Computed properties of ZnB2SiO6 (R-3)

This crystal was built from CaB2SiO6 (R-3) by replacing Ca by Zn.

The geometry is from HSE06 (our DFT code, 420 eV cutoff) under symmetry constraints. Single-point runs followed with RPA@r2SCAN (VASP). Values from r2SCAN (our DFT code) and the machine-learned potential MACE-MPA-0 follow a separate relaxation.

Computing times, on virtual CPUs of a shared AMD EPYC server
Method | k-points | One run
HSE06 (our DFT code) | 7×7×7 | 45 s on 2 CPUs
r2SCAN (our DFT code) | 7×7×7 | 57 s on 1 CPU
r2SCAN (Quantum ESPRESSO) | 7×7×7 | not given
TASK (VASP) | 7×7×7 | not given
DD-PBE0 (our DFT code) | 4×4×4 | 32 s on 1 CPU
RPA@r2SCAN (VASP) | n/a | not given
HSE06+BSE (VASP) | 6×6×6 | not given
MACE-MPA-0 | n/a | under 1 s on 1 CPU
One run is the wall time to compute the 10-atom cell from scratch, at fixed geometry with those k-points, plus any analysis of its bands, orbitals and charges, which differs between methods. One run of DD-PBE0 (our DFT code) leaves out the run for its permittivity. The time of a method with +BSE in its name includes its semilocal bands and screening, but not the run whose gap it borrows. The RPA's time for a cell covers about twenty starts of its program, on the primitive cell and several k-meshes, which count as one run.

The RPA's numerical error is about 5 meV per atom in a crystal with a clear gap and 15 in one without, or at times three times that, so it doesn't resolve smaller differences.

The crystal is trigonal (R-3). Its primitive cell in POSCAR format:
ZnB2SiO6
1.0
-4.194 2.5128 2.2474
-1.3788 5.2013 0
-4.194 2.5128 -2.2474
B O Si Zn
2 6 1 1
Direct
0.7616 0.7616 0.7616
0.2384 0.2384 0.2384
0.4753 0.7209 0.0819
0.5247 0.2791 0.9181
0.7209 0.0819 0.4753
0.2791 0.9181 0.5247
0.0819 0.4753 0.7209
0.9181 0.5247 0.2791
0.5 0.5 0.5
0 0 0

Zn has 6 O at 2.14 Å; Si has 6 O at 1.79 Å; B has 3 O at 1.37 Å.

At 0 K, HSE06 finds no imaginary vibration at the zone centre.

Property | Method and value
Band gap (eV) | HSE06 gives 7.25, r2SCAN gives 6.04
Formation energy (eV/atom) | HSE06 gives −2.360, r2SCAN gives −2.462, RPA@r2SCAN gives −2.528, MACE-MPA-0 gives −2.409
Volume per atom (Å³) | HSE06 gives 8.25, r2SCAN gives 8.22, MACE-MPA-0 gives 8.59
Bulk modulus (GPa) | MACE-MPA-0 gives 178
Harmonic-mean electron mass (m_e) | r2SCAN gives 0.659
Shear modulus (GPa) | MACE-MPA-0 gives 83

Excitons were added by the Bethe-Salpeter equation (HSE06+BSE, in VASP), on PBEsol bands moved rigidly to the gap of HSE06. In tests, such excitons' binding energies lay up to 35% above those of published calculations. The ions are held still. In a polar crystal their screening weakens the real binding, at times severalfold if it is well under 1 eV. The equation's k-mesh and limited bands can put its refractive index 5% off, or 10% near the absorption edge. HSE06's gap is often 1 to 3 eV too narrow in a wide-gap crystal, and about 1 eV in a thin film, which puts the excitons too low by as much, and an index up to 15% too high. In HSE06+BSE, the lowest direct exciton's binding energy is 0.68 eV, the lowest bright exciton's energy is 6.66 eV and the mean refractive index at 589 nm is 1.87. The binding energy counts from the smallest direct gap, and that exciton is dark or weak.